Crystal record: ScBiSb2Se6 (Cm)

The starting structure is that of BiSbTe3 (R3m), with Te replaced by Se and half of the Bi replaced by Sc in one ordered arrangement.

We optimised the atoms and lattice with plane-wave HSE06+D3 in VASP, keeping the symmetry. For comparison we relaxed it with r2SCAN+D3(BJ) (our DFT code) and the machine-learned potential MACE-MPA-0+D3(BJ).

Computing times, on virtual CPUs of a shared AMD EPYC server
Method | k-points | One run
HSE06+D3 (VASP) | 4×2×4 | not given
r2SCAN+D3(BJ) (our DFT code) | 6×3×6 | 2.2 min on 1 CPU
r2SCAN+rVV10 (VASP) | 6×3×6 | not given
HISS (our DFT code) | 4×2×4 | 1.9 min on 2 CPUs
MACE-MPA-0+D3(BJ) | n/a | under 1 s on 1 CPU
One run is the wall time to compute the 10-atom cell from scratch, at fixed geometry with those k-points, plus any analysis of its bands, orbitals and charges, which differs between methods. Semilocal runs correct the energies, forces and stresses of HSE06+D3 (VASP) and HISS (our DFT code) for a coarse k-mesh, and a single run's time leaves them out.

Spin-orbit coupling is left out of the properties listed below, though the crystal holds Bi and Sb. HSE06+D3 (VASP): In tests on layered crystals, this functional mostly had a layer's own lattice within 1%, but put the layers 2 to 3% too far apart. The HSE06+D3 k-mesh is coarse, which can put its gap about 0.05 eV off.

{"space_group": "Cm (No. 8)", "abc_angstrom": [19.562, 3.977, 7.052], "angles": [90, 96.43, 90], "sites": [["Sc", "2a", 0.9098, 0, 0.2952], ["Se", "2a", 0.9986, 0, 0.0208], ["Se", "2a", 0.3328, 0, 0.1256], ["Se", "2a", 0.1722, 0, 0.3995], ["Se", "2a", 0.4945, 0, 0.4751], ["Se", "2a", 0.8277, 0, 0.5847], ["Se", "2a", 0.6745, 0, 0.8868], ["Sb", "2a", 0.59, 0, 0.2095], ["Sb", "2a", 0.1016, 0, 0.7024], ["Bi", "2a", 0.3983, 0, 0.8004]]}

Property | HSE06+D3 | r2SCAN+D3(BJ) | MACE-MPA-0+D3(BJ)
Band gap (eV) | 1.20 | 0.94 | n/a
Formation energy (eV/atom) | n/a | −0.725 | −0.683
Volume per atom (Å³) | 27.26 | 27.03 | 26.18
Bulk modulus (GPa) | n/a | n/a | 35

In HSE06+D3 the valence edge is mainly Se p. Local-orbital LDA in the program CP2K disagrees on the band gap, giving 0.56 eV.

At 0 K, rVV10 in our DFT code finds no imaginary vibration at the zone centre.